Relaxed structures: PdNi7Ge4Si4

A uniaxial stress strained PdNi7Ge4Si4 along [001]. Positive strain is tensile. Indices refer to the conventional cell of the ordered crystal (Pm). The atoms and the rest of the lattice relaxed, so that the only stress is the imposed one.

PdNi7Ge4Si4 (Pm), -0.8% uniaxial strain along [001], relaxed in r2SCAN:
{"group": "Pm", "cell": {"a": 5.308, "b": 6.818, "c": 5.726, "beta": 90.12}, "sites": [["Ge", "1a", 0.3159, 0, 0.915], ["Ge", "1a", 0.8052, 0, 0.5899], ["Ge", "2c", 0.1777, 0.2444, 0.4191], ["Ni", "1a", 0.5001, 0, 0.3026], ["Ni", "1a", 0.9844, 0, 0.1813], ["Ni", "1b", 0.9925, 0.5, 0.1826], ["Ni", "2c", 0.0046, 0.255, 0.8143], ["Ni", "2c", 0.5085, 0.2604, 0.6989], ["Pd", "1b", 0.5057, 0.5, 0.3074], ["Si", "1b", 0.3069, 0.5, 0.9102], ["Si", "1b", 0.8273, 0.5, 0.5962], ["Si", "2c", 0.6902, 0.2434, 0.075]]}

PdNi7Ge4Si4 (Pm), -0.8% uniaxial strain along [001], relaxed in PBEsol:
{"group": "Pm", "cell": {"a": 5.297, "b": 6.826, "c": 5.662, "beta": 90.11}, "sites": [["Ge", "1a", 0.3164, 0, 0.9122], ["Ge", "1a", 0.8067, 0, 0.5932], ["Ge", "2c", 0.1771, 0.2441, 0.4159], ["Ni", "1a", 0.4982, 0, 0.306], ["Ni", "1a", 0.9824, 0, 0.179], ["Ni", "1b", 0.9905, 0.5, 0.1813], ["Ni", "2c", 0.0068, 0.2547, 0.8163], ["Ni", "2c", 0.5102, 0.2596, 0.6961], ["Pd", "1b", 0.5037, 0.5, 0.3093], ["Si", "1b", 0.3081, 0.5, 0.9076], ["Si", "1b", 0.8271, 0.5, 0.5991], ["Si", "2c", 0.6894, 0.2436, 0.0778]]}

PdNi7Ge4Si4 (Pm), +0.8% uniaxial strain along [001], relaxed in r2SCAN:
{"group": "Pm", "cell": {"a": 5.313, "b": 6.737, "c": 5.818, "beta": 90.19}, "sites": [["Ge", "1a", 0.3155, 0, 0.9171], ["Ge", "1a", 0.8027, 0, 0.5873], ["Ge", "2c", 0.1783, 0.2443, 0.4225], ["Ni", "1a", 0.501, 0, 0.3001], ["Ni", "1a", 0.9856, 0, 0.1822], ["Ni", "1b", 0.993, 0.5, 0.183], ["Ni", "2c", 0.0038, 0.255, 0.8133], ["Ni", "2c", 0.508, 0.2624, 0.7002], ["Pd", "1b", 0.5065, 0.5, 0.3067], ["Si", "1b", 0.3066, 0.5, 0.9145], ["Si", "1b", 0.8267, 0.5, 0.593], ["Si", "2c", 0.691, 0.2437, 0.0721]]}

PdNi7Ge4Si4 (Pm), +0.8% uniaxial strain along [001], relaxed in PBEsol:
{"group": "Pm", "cell": {"a": 5.306, "b": 6.74, "c": 5.753, "beta": 90.17}, "sites": [["Ge", "1a", 0.316, 0, 0.9146], ["Ge", "1a", 0.8041, 0, 0.5903], ["Ge", "2c", 0.1778, 0.244, 0.4196], ["Ni", "1a", 0.4992, 0, 0.3036], ["Ni", "1a", 0.9837, 0, 0.1799], ["Ni", "1b", 0.9913, 0.5, 0.1818], ["Ni", "2c", 0.0059, 0.2548, 0.8154], ["Ni", "2c", 0.5095, 0.2614, 0.6973], ["Pd", "1b", 0.5046, 0.5, 0.3085], ["Si", "1b", 0.3075, 0.5, 0.9122], ["Si", "1b", 0.8267, 0.5, 0.5955], ["Si", "2c", 0.6903, 0.244, 0.0745]]}

PdNi7Ge4Si4 (Pm), +1.6% uniaxial strain along [001], relaxed in r2SCAN:
{"group": "Pm", "cell": {"a": 5.309, "b": 6.707, "c": 5.864, "beta": 90.23}, "sites": [["Ge", "1a", 0.3154, 0, 0.9178], ["Ge", "1a", 0.8013, 0, 0.5862], ["Ge", "2c", 0.1785, 0.2442, 0.4238], ["Ni", "1a", 0.5014, 0, 0.2985], ["Ni", "1a", 0.9861, 0, 0.1827], ["Ni", "1b", 0.9933, 0.5, 0.1832], ["Ni", "2c", 0.0036, 0.255, 0.8128], ["Ni", "2c", 0.5078, 0.2634, 0.701], ["Pd", "1b", 0.5067, 0.5, 0.3063], ["Si", "1b", 0.3063, 0.5, 0.9163], ["Si", "1b", 0.8265, 0.5, 0.5919], ["Si", "2c", 0.6915, 0.244, 0.0709]]}

PdNi7Ge4Si4 (Pm), +1.6% uniaxial strain along [001], relaxed in PBEsol:
{"group": "Pm", "cell": {"a": 5.308, "b": 6.699, "c": 5.799, "beta": 90.22}, "sites": [["Ge", "1a", 0.3158, 0, 0.9156], ["Ge", "1a", 0.8027, 0, 0.5891], ["Ge", "2c", 0.1782, 0.2439, 0.4213], ["Ni", "1a", 0.4997, 0, 0.3023], ["Ni", "1a", 0.9844, 0, 0.1803], ["Ni", "1b", 0.9916, 0.5, 0.182], ["Ni", "2c", 0.0054, 0.2548, 0.8149], ["Ni", "2c", 0.5092, 0.2625, 0.698], ["Pd", "1b", 0.505, 0.5, 0.3081], ["Si", "1b", 0.3072, 0.5, 0.9144], ["Si", "1b", 0.8265, 0.5, 0.5939], ["Si", "2c", 0.6908, 0.2442, 0.073]]}

PdNi7Ge4Si4 (Pm), +1.6% uniaxial strain along [001], other dimensions held, relaxed in r2SCAN:
{"group": "Pm", "cell": {"a": 5.31, "b": 6.778, "c": 5.864, "beta": 90.16}, "sites": [["Ge", "1a", 0.3149, 0, 0.917], ["Ge", "1a", 0.8013, 0, 0.5871], ["Ge", "2c", 0.1791, 0.2444, 0.4226], ["Ni", "1a", 0.5017, 0, 0.298], ["Ni", "1a", 0.9861, 0, 0.1832], ["Ni", "1b", 0.9937, 0.5, 0.1834], ["Ni", "2c", 0.0034, 0.2552, 0.8121], ["Ni", "2c", 0.5075, 0.2629, 0.7016], ["Pd", "1b", 0.5069, 0.5, 0.306], ["Si", "1b", 0.3058, 0.5, 0.9149], ["Si", "1b", 0.8257, 0.5, 0.5932], ["Si", "2c", 0.692, 0.244, 0.0722]]}

PdNi7Ge4Si4 (Pm), +1.6% uniaxial strain along [001], other dimensions held, relaxed in PBEsol:
{"group": "Pm", "cell": {"a": 5.297, "b": 6.79, "c": 5.799, "beta": 90.14}, "sites": [["Ge", "1a", 0.3153, 0, 0.9143], ["Ge", "1a", 0.8029, 0, 0.5904], ["Ge", "2c", 0.1785, 0.2441, 0.4195], ["Ni", "1a", 0.4998, 0, 0.3017], ["Ni", "1a", 0.9843, 0, 0.1808], ["Ni", "1b", 0.992, 0.5, 0.1822], ["Ni", "2c", 0.0054, 0.255, 0.8142], ["Ni", "2c", 0.5089, 0.2618, 0.6986], ["Pd", "1b", 0.5051, 0.5, 0.308], ["Si", "1b", 0.307, 0.5, 0.9124], ["Si", "1b", 0.8256, 0.5, 0.596], ["Si", "2c", 0.6912, 0.2443, 0.0748]]}
